Relaxed structures: CdZn4Se5

In CdZn4Se5, every Se atom was replaced by S or Te. Each began in the structure of CdZn4Se5, and the atoms and the lattice relaxed within its symmetry.

CdZn4Te5 (I-4m2), relaxed in LDA (VASP):
{"group": "I-4m2", "cell": {"a": 4.299, "c": 30.543}, "sites": [["Cd", "2b", 0, 0, 0.5], ["Te", "2c", 0, 0.5, 0.25], ["Te", "4f", 0, 0.5, 0.0565], ["Te", "4f", 0, 0.5, 0.6531], ["Zn", "4e", 0, 0, 0.1046], ["Zn", "4e", 0, 0, 0.2984]]}

CdZn4S5 (I-4m2), held on the lattice of CdZn4Se5, relaxed in LDA (VASP):
{"group": "I-4m2", "cell": {"a": 3.997, "c": 28.48}, "sites": [["Cd", "2b", 0, 0, 0.5], ["S", "2c", 0, 0.5, 0.25], ["S", "4f", 0, 0.5, 0.058], ["S", "4f", 0, 0.5, 0.6538], ["Zn", "4e", 0, 0, 0.1057], ["Zn", "4e", 0, 0, 0.2981]]}
